Relaxed structures: CdHg4Te5

One point defect at a time was put into CdHg4Te5: Cd-on-Te antisite (next to 4 Hg); Te interstitial. The perfect cell has 30 atoms. Its lattice was held, and the atoms relaxed.

A neutral Cd-on-Te antisite (next to 4 Hg) in CdHg4Te5 (I-4), 30-atom cell, relaxed in r2SCAN:
{"group": "I-4", "cell": {"a": 10.389, "c": 19.709}, "sites": [["Cd", "2b", 0, 0, 0.5], ["Cd", "2d", 0, 0.5, 0.75], ["Cd", "4e", 0, 0, 0.1663], ["Hg", "8g", 0.1016, 0.3015, 0.3358], ["Hg", "8g", 0.1056, 0.3003, 0.6698], ["Hg", "8g", 0.106, 0.2997, 0.0007], ["Te", "4f", 0, 0.5, 0.0819], ["Te", "8g", 0.0954, 0.7991, 0.9169], ["Te", "8g", 0.096, 0.7982, 0.2488], ["Te", "8g", 0.0965, 0.7998, 0.5845]]}

A neutral Cd-on-Te antisite (next to 4 Hg) in CdHg4Te5 (I-4), 30-atom cell, relaxed in PBEsol:
{"group": "I-4", "cell": {"a": 10.284, "c": 19.525}, "sites": [["Cd", "2b", 0, 0, 0.5], ["Cd", "2d", 0, 0.5, 0.75], ["Cd", "4e", 0, 0, 0.1665], ["Hg", "8g", 0.1006, 0.3011, 0.3355], ["Hg", "8g", 0.1052, 0.2994, 0.669], ["Hg", "8g", 0.1055, 0.2995, 0.0007], ["Te", "4f", 0, 0.5, 0.082], ["Te", "8g", 0.0954, 0.7992, 0.9168], ["Te", "8g", 0.0969, 0.7998, 0.5844], ["Te", "8g", 0.0969, 0.7982, 0.2488]]}

A neutral Te interstitial in CdHg4Te5 (I-4), 30-atom cell, relaxed in r2SCAN:
31
Lattice="0 -10.3889 0 -10.3889 0 0 5.1944 5.1944 -9.8546" pbc="T T T"
Cd 0.037 -0.03 -9.417
Te -4.2 -3.354 -8.603
Te 4.269 3.291 -8.604
Te 0.032 -5.232 -8.158
Te 2.189 -1.217 -8.057
Te -2.121 1.154 -8.062
Hg -3.374 -1.171 -7.193
Hg 3.441 1.109 -7.191
Cd -5.162 -5.226 -6.724
Hg 1.15 -3.311 -6.295
Hg -1.097 3.236 -6.285
Te -0.975 -2.065 -5.04
Te 1.043 2.006 -5.042
Te -3.084 -5.82 -4.903
Te -7.239 -4.624 -4.906
Te -4.18 -0.979 -4.529
Te -6.138 0.923 -4.528
Cd 0.036 -0.03 -3.37
Hg -4.285 -7.661 -3.259
Hg -6.033 -2.784 -3.264
Hg -8.546 -6.56 -3.105
Hg -1.774 -3.884 -3.099
Te -2.238 -9.337 -1.953
Te -8.079 -1.109 -1.953
Te 0.034 -5.226 -1.467
Te -6.298 -7.092 -1.372
Te -4.024 -3.353 -1.372
Hg -7.041 -9.546 -0.191
Hg -1.271 -7.451 -0.179
Hg -9.05 -2.998 -0.186
Hg -3.274 -0.899 -0.192

A neutral Te interstitial in CdHg4Te5 (I-4), 30-atom cell, relaxed in PBEsol:
31
Lattice="0 -10.2837 0 -10.2837 0 0 5.1419 5.1419 -9.7624" pbc="T T T"
Cd 0.033 -0.03 -9.335
Te -4.111 -3.249 -8.423
Te 4.179 3.19 -8.423
Te 0.034 -5.171 -8.172
Te 2.197 -1.189 -8.045
Te -2.128 1.13 -8.045
Hg -3.114 -1.196 -6.907
Hg 3.181 1.138 -6.905
Cd -5.108 -5.171 -6.658
Hg 1.147 -3.252 -6.42
Hg -1.077 3.194 -6.42
Te -0.926 -2.07 -5.008
Te 0.994 2.008 -5.01
Te -3.034 -5.845 -4.915
Te -7.181 -4.501 -4.914
Te -4.118 -0.971 -4.333
Te -6.099 0.909 -4.332
Cd 0.034 -0.03 -3.356
Hg -4.141 -7.656 -3.198
Hg -8.342 -6.424 -3.161
Hg -1.878 -3.921 -3.161
Hg -6.076 -2.689 -3.196
Te -2.158 -9.253 -1.885
Te -8.059 -1.09 -1.884
Te 0.033 -5.172 -1.574
Te -6.202 -7.005 -1.392
Te -4.015 -3.337 -1.391
Hg -7.053 -9.38 -0.188
Hg -1.116 -7.34 -0.183
Hg -9.099 -3.006 -0.184
Hg -3.161 -0.962 -0.187
